Relaxed structures: Zr2TaRh

In Zr2TaRh, a fraction x of the Rh atoms was replaced by Ir. Every composition used one cell of 12 atoms with 3 of these sites, and the atoms and the lattice relaxed.

Zr2TaRh (Cmmm), relaxed in r2SCAN (our DFT code):
{"group": "Cmmm", "cell": {"a": 4.66, "b": 4.661, "c": 6.972}, "sites": [["Rh", "2c", 0, 0.5, 0.5], ["Ta", "2b", 0, 0.5, 0], ["Zr", "4k", 0, 0, 0.2651]]}

Zr2TaRh (Cmmm), relaxed in PBEsol (our DFT code):
{"group": "Cmmm", "cell": {"a": 4.633, "b": 4.637, "c": 6.846}, "sites": [["Rh", "2c", 0, 0.5, 0.5], ["Ta", "2b", 0, 0.5, 0], ["Zr", "4k", 0, 0, 0.2637]]}

Zr2TaRh (Cmmm), relaxed in BEEF-vdW (VASP):
{"group": "Cmmm", "cell": {"a": 4.694, "b": 4.696, "c": 6.979}, "sites": [["Rh", "2c", 0, 0.5, 0.5], ["Ta", "2b", 0, 0.5, 0], ["Zr", "4k", 0, 0, 0.2631]]}

Zr2TaRh (started in Cmmm), relaxed in r2SCAN+D3(BJ) (our DFT code):
{"group": "P4/mmm", "cell": {"a": 3.281, "c": 6.923}, "sites": [["Rh", "1d", 0.5, 0.5, 0.5], ["Ta", "1c", 0.5, 0.5, 0], ["Zr", "2g", 0, 0, 0.2647]]}

Zr2TaRh (Cmmm), relaxed in HSE06 (our DFT code):
{"group": "Cmmm", "cell": {"a": 4.63, "b": 4.634, "c": 7.033}, "sites": [["Rh", "2c", 0, 0.5, 0.5], ["Ta", "2b", 0, 0.5, 0], ["Zr", "4k", 0, 0, 0.2665]]}

Zr2TaRh (Cmmm), relaxed in HSEsol (our DFT code):
{"group": "Cmmm", "cell": {"a": 4.601, "b": 4.604, "c": 6.956}, "sites": [["Rh", "2c", 0, 0.5, 0.5], ["Ta", "2b", 0, 0.5, 0], ["Zr", "4k", 0, 0, 0.2663]]}

Zr6Ta3IrRh2 (Cmmm), relaxed in PBEsol (our DFT code):
{"group": "Cmmm", "cell": {"a": 4.64, "b": 13.932, "c": 6.834}, "sites": [["Ir", "2c", 0, 0.5, 0.5], ["Rh", "4j", 0, 0.1676, 0.5], ["Ta", "2b", 0, 0.5, 0], ["Ta", "4i", 0, 0.1671, 0], ["Zr", "4k", 0, 0, 0.2636], ["Zr", "8n", 0, 0.3336, 0.2638]]}

Zr6Ta3IrRh2 (Cmmm), relaxed in BEEF-vdW (VASP):
{"group": "Cmmm", "cell": {"a": 4.7, "b": 14.102, "c": 6.967}, "sites": [["Ir", "2c", 0, 0.5, 0.5], ["Rh", "4j", 0, 0.1676, 0.5], ["Ta", "2b", 0, 0.5, 0], ["Ta", "4i", 0, 0.1672, 0], ["Zr", "4k", 0, 0, 0.2633], ["Zr", "8n", 0, 0.3338, 0.2634]]}

Zr6Ta3IrRh2 (Cmmm), relaxed in r2SCAN+D3(BJ) (our DFT code):
{"group": "Cmmm", "cell": {"a": 4.647, "b": 13.938, "c": 6.915}, "sites": [["Ir", "2c", 0, 0.5, 0.5], ["Rh", "4j", 0, 0.1677, 0.5], ["Ta", "2b", 0, 0.5, 0], ["Ta", "4i", 0, 0.1672, 0], ["Zr", "4k", 0, 0, 0.2644], ["Zr", "8n", 0, 0.3337, 0.2648]]}

Zr6Ta3IrRh2 (Cmmm), relaxed in HSE06 (our DFT code):
{"group": "Cmmm", "cell": {"a": 4.636, "b": 13.901, "c": 7.034}, "sites": [["Ir", "2c", 0, 0.5, 0.5], ["Rh", "4j", 0, 0.1678, 0.5], ["Ta", "2b", 0, 0.5, 0], ["Ta", "4i", 0, 0.1675, 0], ["Zr", "4k", 0, 0, 0.2661], ["Zr", "8n", 0, 0.3338, 0.2669]]}

Zr6Ta3IrRh2 (Cmmm), relaxed in HSEsol (our DFT code):
{"group": "Cmmm", "cell": {"a": 4.608, "b": 13.811, "c": 6.96}, "sites": [["Ir", "2c", 0, 0.5, 0.5], ["Rh", "4j", 0, 0.1677, 0.5], ["Ta", "2b", 0, 0.5, 0], ["Ta", "4i", 0, 0.1676, 0], ["Zr", "4k", 0, 0, 0.2658], ["Zr", "8n", 0, 0.3338, 0.2667]]}

Zr6Ta3Ir2Rh (Cmmm), relaxed in BEEF-vdW (VASP):
{"group": "Cmmm", "cell": {"a": 4.706, "b": 14.119, "c": 6.952}, "sites": [["Ir", "4j", 0, 0.1656, 0.5], ["Rh", "2c", 0, 0.5, 0.5], ["Ta", "2b", 0, 0.5, 0], ["Ta", "4i", 0, 0.1663, 0], ["Zr", "4k", 0, 0, 0.2635], ["Zr", "8n", 0, 0.333, 0.2636]]}

Zr2TaIr (Cmmm), relaxed in r2SCAN (our DFT code):
{"group": "Cmmm", "cell": {"a": 4.677, "b": 4.682, "c": 6.944}, "sites": [["Ir", "2c", 0, 0.5, 0.5], ["Ta", "2b", 0, 0.5, 0], ["Zr", "4k", 0, 0, 0.2651]]}

Zr2TaIr (Cmmm), relaxed in PBEsol (our DFT code):
{"group": "Cmmm", "cell": {"a": 4.658, "b": 4.66, "c": 6.804}, "sites": [["Ir", "2c", 0, 0.5, 0.5], ["Ta", "2b", 0, 0.5, 0], ["Zr", "4k", 0, 0, 0.2635]]}

Zr2TaIr (Cmmm), relaxed in BEEF-vdW (VASP):
{"group": "Cmmm", "cell": {"a": 4.713, "b": 4.715, "c": 6.935}, "sites": [["Ir", "2c", 0, 0.5, 0.5], ["Ta", "2b", 0, 0.5, 0], ["Zr", "4k", 0, 0, 0.2636]]}

Zr2TaIr (Cmmm), relaxed in r2SCAN+D3(BJ) (our DFT code):
{"group": "Cmmm", "cell": {"a": 4.66, "b": 4.663, "c": 6.893}, "sites": [["Ir", "2c", 0, 0.5, 0.5], ["Ta", "2b", 0, 0.5, 0], ["Zr", "4k", 0, 0, 0.2644]]}

Zr2TaIr (Cmmm), relaxed in HSE06 (our DFT code):
{"group": "Cmmm", "cell": {"a": 4.64, "b": 4.644, "c": 7.028}, "sites": [["Ir", "2c", 0, 0.5, 0.5], ["Ta", "2b", 0, 0.5, 0], ["Zr", "4k", 0, 0, 0.2661]]}
